Magnetic moments of Rb3VF8 (P63mc)

The starting structure is that of K3TaF8 (P63mc), with Ta replaced by V, and K replaced by Rb.

Method
VASP relaxed the atoms and the lattice in PBE+U, with PBE PAW potentials (F, V_pv, Rb_sv), a 520 eV cutoff, Gaussian smearing of 0.05 eV, U = 3.25 eV on V d and 3×3×4 k-points along the computed cell's own vectors. r2SCAN was run once at that geometry, with no U, from the same starting spins. The spins are collinear and spin–orbit coupling is left out, so no moment has an orbital part. An atom's moment is the part within a sphere round it, so the atoms' moments needn't add up to the cell's.

Computing times, on virtual CPUs of a shared server
Method | k-points | Work | Runs | Total CPU time
PBE+U (VASP) | 3×3×4 | 1 cell of 24 atoms, relaxed | 4 | 84 min
r2SCAN (VASP) | 3×3×4 | 1 cell of 24 atoms, fixed geometry | 1 | 71 min
A total includes any relaxation, mostly from another method's geometry, and further runs for band edges, spin states, other properties or references, whose cells and meshes can differ.

The PBE+U formation energy is against the pure elements, each relaxed by the same method but with no U on V. It includes the fitted corrections of Wang et al. (2021) that the Materials Project uses: −0.462 eV for each F and −1.700 eV for each V. In a test on known compounds, such values lay typically 0.05 eV per atom from measured enthalpies, and over 0.18 in one case of ten. It doesn't show whether the crystal is stable against other compounds.

Results
Property | Method and value
Net spin moment of the 24-atom cell | PBE+U gives 0.00 μB, r2SCAN gives 0.00 μB
Formation energy | PBE+U gives −2.960 eV/atom
Volume | PBE+U gives 17.78 Å³ per atom

In PBE+U the state given has no atom with a moment of 0.1 μB or more, and a gap at the computed k-points. Its spins started with sizes of 3 μB on V. The crystal was first relaxed from a start with parallel spins, and one other pattern of signs was then tried at that geometry. That ended with much the same moments as the first. An order that wasn't tried may lie lower. The relaxation kept the symmetry of the atoms and their starting spins. Any distortions of under 0.02 Å were then averaged out.

Structure
The crystal is hexagonal, P63mc (No. 186), with a = 8.577 Å, c = 6.698 Å. These and the sites are of the conventional cell, and the computed one has 24 atoms.

Element | Site | Position | Spin moment in PBE+U (μB) | Spin moment in r2SCAN (μB)
F | 2a | 0, 0, 0.4979 | 0.00 | 0.00
F | 6c | 0.5699, 0.1398, 0.0534 | 0.00 | 0.00
F | 2b | 1/3, 2/3, 0.0244 | 0.00 | 0.00
F | 6c | 0.4216, 0.2108, 0.3117 | 0.00 | 0.00
V | 2b | 2/3, 1/3, 0.2390 | 0.00 | 0.00
Rb | 6c | 0.1581, 0.3162, 0.2428 | 0.00 | 0.00